Relaxed structures: VW2GeSi5

Films of VW2GeSi5 with (110) faces were cut to different thicknesses. Each has the bulk's composition, and bare surfaces. The in-plane lattice was held at the bulk's, and all atoms relaxed.

The (110) surface of VW2GeSi5 (I4mm), 4.5 Å film, relaxed in r2SCAN:
18
Lattice="12.0088 -0.0085 0 -0.8498 4.4457 0 0 0 15.2563" pbc="T T F"
Ge 1.302 0.249 6.099
Si 4.692 3.201 6.415
Si 9.775 4.173 6.447
Si 6.487 1.24 6.48
Si 8.98 1.717 6.503
Si 2.2 2.725 6.517
W 3.909 0.747 6.61
W 7.293 3.698 6.576
V 11.583 2.214 6.887
V 12.007 -0.009 8.369
W 3.484 2.97 8.647
Si 2.625 0.502 8.739
W 7.718 1.475 8.681
Si 5.117 0.978 8.841
Si 10.2 1.95 8.81
Si 6.062 3.463 8.776
Si 8.555 3.939 8.754
Ge 0.877 2.472 9.157

The (110) surface of VW2GeSi5 (I4mm), 4.5 Å film, relaxed in PBEsol:
18
Lattice="12.0168 0.0003 0 -0.8472 4.4317 0 0 0 15.2563" pbc="T T F"
Ge 1.298 0.248 6.156
Si 4.703 3.196 6.42
Si 9.797 4.17 6.433
Si 6.488 1.24 6.476
Si 8.997 1.72 6.505
Si 2.197 2.717 6.52
W 3.912 0.748 6.61
W 7.3 3.692 6.583
V 11.581 2.214 6.872
V 11.157 4.43 8.384
W 3.488 2.964 8.646
Si 2.62 0.501 8.736
W 7.724 1.476 8.673
Si 5.127 0.98 8.836
Si 10.221 1.954 8.824
Si 6.064 3.456 8.78
Si 8.573 3.936 8.751
Ge 0.874 2.464 9.1

The (110) surface of VW2GeSi5 (I4mm), 6.8 Å film, relaxed in r2SCAN:
27
Lattice="12.0088 -0.0085 0 -0.8498 4.4457 0 0 0 17.5124" pbc="T T F"
Ge 1.135 0.217 6.353
Si 6.474 1.238 6.447
Si 2.315 2.747 6.391
Si 4.729 3.208 6.405
Si 8.993 1.719 6.484
W 3.908 0.747 6.64
V 11.519 2.202 6.594
W 7.29 3.698 6.615
Si 9.846 4.186 6.593
Si 2.593 0.496 8.756
Si 5.175 0.989 8.756
W 7.732 1.478 8.756
Si 10.31 1.971 8.756
Ge 0.808 2.459 8.756
W 3.474 2.968 8.756
Si 6.026 3.456 8.756
Si 8.562 3.941 8.756
V 11.135 4.433 8.756
W 3.908 0.747 10.873
V 11.519 2.202 10.918
W 7.29 3.698 10.897
Si 9.846 4.186 10.919
Si 8.993 1.719 11.028
Si 6.474 1.238 11.066
Si 2.315 2.747 11.121
Si 4.729 3.208 11.107
Ge 1.135 0.217 11.16

The (110) surface of VW2GeSi5 (I4mm), 6.8 Å film, relaxed in PBEsol:
27
Lattice="12.0168 0.0003 0 -0.8472 4.4317 0 0 0 17.5124" pbc="T T F"
Ge 1.177 0.225 6.377
Si 6.477 1.238 6.444
Si 2.271 2.731 6.425
Si 4.723 3.2 6.412
Si 9.003 1.721 6.487
W 3.906 0.747 6.648
V 11.534 2.205 6.595
W 7.298 3.692 6.627
Si 9.871 4.184 6.591
Si 2.587 0.495 8.756
Si 5.18 0.99 8.756
W 7.736 1.479 8.756
Si 10.324 1.974 8.756
Ge 0.807 2.451 8.756
W 3.477 2.961 8.756
Si 6.027 3.449 8.756
Si 8.582 3.937 8.756
V 11.15 4.428 8.756
W 3.906 0.747 10.865
V 11.534 2.205 10.917
W 7.298 3.692 10.885
Si 9.871 4.184 10.921
Si 9.003 1.721 11.026
Ge 1.177 0.225 11.135
Si 6.477 1.238 11.068
Si 2.271 2.731 11.087
Si 4.723 3.2 11.101

The (110) surface of VW2GeSi5 (I4mm), 9.0 Å film, relaxed in r2SCAN:
36
Lattice="12.0088 -0.0085 0 -0.8498 4.4457 0 0 0 19.7685" pbc="T T F"
Ge 1.151 0.22 6.332
Si 6.492 1.241 6.441
Si 2.303 2.744 6.392
Si 4.717 3.206 6.407
Si 8.989 1.718 6.49
W 3.911 0.748 6.603
V 11.512 2.201 6.564
W 7.293 3.698 6.613
Si 9.849 4.187 6.573
Si 2.589 0.495 8.717
Si 5.164 0.987 8.734
Ge 0.802 2.457 8.718
Si 6.02 3.455 8.734
V 11.126 4.431 8.747
W 7.724 1.477 8.77
Si 10.312 1.971 8.753
W 3.466 2.967 8.763
Si 8.595 3.947 8.763
W 3.891 0.744 11.006
Si 6.445 1.232 11.035
Si 9.02 1.724 11.005
V 11.55 2.208 11.022
Si 4.739 3.21 11.035
W 7.3 3.699 10.999
Si 9.887 4.194 11.016
Ge 1.227 0.235 11.05
Si 2.164 2.718 11.052
W 7.718 1.475 13.156
Si 10.273 1.964 13.196
W 3.486 2.97 13.165
V 11.087 4.423 13.204
Si 6.067 3.464 13.328
Si 8.564 3.941 13.278
Si 2.728 0.522 13.377
Si 5.142 0.983 13.361
Ge 0.726 2.443 13.437

The (110) surface of VW2GeSi5 (I4mm), 9.0 Å film, relaxed in PBEsol:
36
Lattice="12.0168 0.0003 0 -0.8472 4.4317 0 0 0 19.7685" pbc="T T F"
Ge 1.178 0.225 6.35
Si 6.493 1.241 6.44
Si 2.273 2.731 6.422
Si 4.718 3.199 6.414
Si 9 1.72 6.499
W 3.911 0.748 6.613
V 11.526 2.203 6.581
W 7.3 3.692 6.621
Si 9.87 4.184 6.567
Si 2.585 0.494 8.724
Si 5.17 0.988 8.737
Ge 0.804 2.45 8.727
Si 6.024 3.448 8.735
V 11.137 4.426 8.746
W 7.731 1.478 8.776
Si 10.323 1.973 8.758
W 3.469 2.96 8.771
Si 8.609 3.943 8.764
Ge 1.227 0.235 11.042
W 3.892 0.744 10.997
Si 6.447 1.232 11.033
Si 9.033 1.727 11.004
V 11.561 2.21 11.023
Si 2.161 2.71 11.045
Si 4.747 3.204 11.031
W 7.307 3.694 10.993
Si 9.899 4.189 11.011
W 7.724 1.477 13.148
Si 10.293 1.968 13.202
W 3.488 2.964 13.155
V 11.102 4.419 13.188
Si 2.696 0.515 13.347
Si 6.07 3.457 13.328
Si 8.577 3.936 13.269
Si 5.142 0.983 13.354
Ge 0.754 2.441 13.418
